Relaxed structures: Al3PAs2

A uniaxial stress strained Al3PAs2 along [001]. Positive strain is tensile. The atoms and the rest of the lattice relaxed, so that the only stress is the imposed one.

Al3PAs2 (I-4m2), +1.2% uniaxial strain along [001], relaxed in PBE (VASP):
{"group": "I-4m2", "cell": {"a": 3.986, "c": 17.148}, "sites": [["Al", "2a", 0, 0, 0], ["Al", "4e", 0, 0, 0.3293], ["As", "4f", 0, 0.5, 0.0854], ["P", "2d", 0, 0.5, 0.75]]}

Al3PAs2 (I-4m2), +2.4% uniaxial strain along [001], relaxed in PBE (VASP):
{"group": "I-4m2", "cell": {"a": 3.971, "c": 17.351}, "sites": [["Al", "2a", 0, 0, 0], ["Al", "4e", 0, 0, 0.3293], ["As", "4f", 0, 0.5, 0.0853], ["P", "2d", 0, 0.5, 0.75]]}

Al3PAs2 (I-4m2), +3.6% uniaxial strain along [001], relaxed in PBE (VASP):
{"group": "I-4m2", "cell": {"a": 3.957, "c": 17.555}, "sites": [["Al", "2a", 0, 0, 0], ["Al", "4e", 0, 0, 0.3294], ["As", "4f", 0, 0.5, 0.0853], ["P", "2d", 0, 0.5, 0.75]]}

Al3PAs2 (I-4m2), +3.6% uniaxial strain along [001], other dimensions held, relaxed in PBE (VASP):
{"group": "I-4m2", "cell": {"a": 4.001, "c": 17.555}, "sites": [["Al", "2a", 0, 0, 0], ["Al", "4e", 0, 0, 0.3294], ["As", "4f", 0, 0.5, 0.0853], ["P", "2d", 0, 0.5, 0.75]]}
